Relaxed structures: Ge2Si3

The amount of B in Ge2Si3 was varied, by putting it in place of one Si atom (site 2 of 3) in cells of 30, 20 and 10 atoms. In each cell the atoms and the lattice relaxed.

B substituting for Si (site 2 of 3) in Ge2Si3 (C2/m), 5.56% B, relaxed in PBE (GPAW):
30
Lattice="-6.4884 5.8331 -0.0154 6.4884 5.8331 0.0154 4.6989 0 -8.339" pbc="T T T"
Si 5.85 1.889 -8.046
Si 5.85 5.888 -8.046
B 5.828 9.722 -8.049
Si -0.141 5.613 -7.012
Si 6.347 7.997 -6.997
Si 6.45 3.889 -6.879
Ge 2.249 1.955 -6.562
Ge 2.249 5.823 -6.562
Ge 2.368 9.722 -6.609
Ge 2.982 3.889 -5.231
Ge -3.545 5.829 -5.232
Ge 2.944 7.782 -5.216
Si -1.16 5.816 -4.859
Si 5.361 3.889 -4.773
Si 5.329 7.794 -4.844
Si -0.693 3.889 -3.562
Si 5.88 5.863 -3.568
Si -0.609 7.748 -3.583
Ge 1.696 3.889 -3.12
Ge 1.745 7.814 -3.057
Ge 1.745 11.629 -3.057
Ge 2.41 1.961 -1.774
Ge 2.41 5.817 -1.774
Ge 2.25 9.722 -1.551
Si -1.797 3.889 -1.454
Si -1.67 7.815 -1.461
Si 4.819 5.795 -1.446
Si -1.14 1.944 -0.269
Si -1.14 5.834 -0.269
Si -0.872 9.722 -0.236

B substituting for Si (site 2 of 3) in Ge2Si3 (C2/m), 8.33% B, relaxed in PBE (GPAW):
20
Lattice="-6.4554 1.915 -0.0242 0.009 7.6899 -0.0136 -1.7856 1.935 -8.3642" pbc="T T T"
B -7.107 5.765 -8.101
Si -7.082 9.616 -8.087
Si -6.577 4.047 -7.054
Si -6.597 7.495 -7.047
Ge -4.17 3.871 -6.679
Ge -4.211 7.675 -6.6
Ge -3.534 1.962 -5.256
Ge -3.503 5.745 -5.222
Si -1.141 1.958 -4.88
Si -1.125 5.742 -4.861
Si -7.079 9.618 -3.664
Si -7.115 5.761 -3.568
Ge -4.743 1.979 -3.118
Ge -4.737 5.708 -3.088
Ge -4.06 7.71 -1.795
Ge -4.176 3.827 -1.544
Si -1.654 7.738 -1.498
Si -1.728 3.795 -1.432
Si -1.121 5.77 -0.289
Si -0.869 1.927 -0.224

B substituting for Si (site 2 of 3) in Ge2Si3 (C2/m), 16.7% B, relaxed in PBE (GPAW):
10
Lattice="0 -3.7361 0 -6.3899 1.8681 -0.0332 -1.7855 -1.8681 -8.3085" pbc="T T T"
B -7.044 -1.868 -8.036
Si -6.596 -3.736 -7.145
Ge -4.198 -3.736 -6.653
Ge -3.507 -1.868 -5.192
Si -1.121 -1.868 -4.903
Si -7.053 -1.868 -3.589
Ge -4.709 -1.868 -3.05
Ge -4.118 0 -1.514
Si -1.677 0 -1.412
Si -0.852 -1.868 -0.214
